Relaxed structures: HoTlS2

Films of HoTlS2 with (11-20) faces were cut to different thicknesses. Each has the bulk's composition, and bare surfaces. The in-plane lattice was held at the bulk's, and all atoms relaxed.

HoTlS2 (R-3m), spin-polarized, not the ground state, relaxed in PBEsol:
{"group": "R-3m", "cell": {"a": 3.962, "c": 21.833}, "sites": [["Ho", "3b", 0, 0, 0.5], ["S", "6c", 0, 0, 0.2336], ["Tl", "3a", 0, 0, 0]]}

HoTlS2 (R-3m), spin-polarized, not the ground state, relaxed in r2SCAN:
{"group": "R-3m", "cell": {"a": 4.0, "c": 22.471}, "sites": [["Ho", "3b", 0, 0, 0.5], ["S", "6c", 0, 0, 0.2323], ["Tl", "3a", 0, 0, 0]]}

The (11-20) surface of HoTlS2 (R-3m), 4.0 Å film, spin-polarized, not the ground state, relaxed in PBEsol:
8
Lattice="7.6289 0 0 -2.058 6.5472 0 0 0 14.9812" pbc="T T F"
S 1.694 1.453 6.534
Tl -1.029 3.274 6.492
S 3.877 5.094 6.534
Ho 3.814 0 7.011
Ho 2.785 3.274 7.97
S 4.906 1.821 8.447
S 0.665 4.726 8.447
Tl 0 0 8.489

The (11-20) surface of HoTlS2 (R-3m), 4.0 Å film, spin-polarized, not the ground state, relaxed in r2SCAN:
8
Lattice="7.8391 0.0432 0 -2.0776 6.6095 0 0 0 14.9812" pbc="T T F"
S 1.801 1.424 6.485
Tl -1.039 3.305 6.494
S 3.96 5.229 6.485
Ho 3.92 0.022 7.135
Ho 2.881 3.326 7.846
Tl 0 0 8.487
S 4.999 1.924 8.496
S 0.762 4.728 8.496
